Relaxed structures: Sc2Ge2Te5

One point defect at a time was put into Sc2Ge2Te5: Te-on-Ge antisite; Te vacancy (next to 3 Ge and 3 Sc); Te vacancy (next to 3 Sc). The perfect cell has 36 atoms. Its lattice was held, and the atoms relaxed.

A neutral Te-on-Ge antisite in Sc2Ge2Te5 (P-3m1), 36-atom cell, spin-polarized, relaxed in rev-vdW-DF2 (VASP):
{"group": "P3m1", "cell": {"a": 8.339, "c": 17.063}, "sites": [["Ge", "1c", "2/3", "1/3", 0.1067], ["Ge", "3d", 0.0028, 0.5014, 0.8956], ["Ge", "3d", 0.168, 0.3359, 0.1032], ["Sc", "1b", "1/3", "2/3", 0.3199], ["Sc", "1b", "1/3", "2/3", 0.677], ["Sc", "3d", 0.3318, 0.1659, 0.318], ["Sc", "3d", 0.3345, 0.1672, 0.6805], ["Te", "1a", 0, 0, 0.2047], ["Te", "1a", 0, 0, 0.5927], ["Te", "1a", 0, 0, 0.9076], ["Te", "1b", "1/3", "2/3", 0.9992], ["Te", "1c", "2/3", "1/3", 0.4055], ["Te", "1c", "2/3", "1/3", 0.7937], ["Te", "3d", 0.0053, 0.5026, 0.2087], ["Te", "3d", 0.1655, 0.3309, 0.4071], ["Te", "3d", 0.172, 0.344, 0.7881], ["Te", "3d", 0.3517, 0.1759, 0.0057], ["Te", "3d", 0.5021, 0.0042, 0.5909]]}

A neutral Te vacancy (next to 3 Sc) in Sc2Ge2Te5 (P-3m1), 36-atom cell, spin-polarized, relaxed in rev-vdW-DF2 (VASP):
{"group": "P3m1", "cell": {"a": 8.339, "c": 17.063}, "sites": [["Ge", "1a", 0, 0, 0.8966], ["Ge", "1c", "2/3", "1/3", 0.1014], ["Ge", "3d", 0.005, 0.5025, 0.9008], ["Ge", "3d", 0.1655, 0.3309, 0.1032], ["Sc", "1b", "1/3", "2/3", 0.3174], ["Sc", "1b", "1/3", "2/3", 0.6836], ["Sc", "3d", 0.3342, 0.1671, 0.3167], ["Sc", "3d", 0.3493, 0.1746, 0.6872], ["Te", "1a", 0, 0, 0.205], ["Te", "1b", "1/3", "2/3", 0.0001], ["Te", "1c", "2/3", "1/3", 0.4054], ["Te", "1c", "2/3", "1/3", 0.7948], ["Te", "3d", 0.0004, 0.5002, 0.2048], ["Te", "3d", 0.164, 0.328, 0.7903], ["Te", "3d", 0.1662, 0.3323, 0.4055], ["Te", "3d", 0.3334, 0.1667, 0.9987], ["Te", "3d", 0.5003, 0.0005, 0.5932]]}
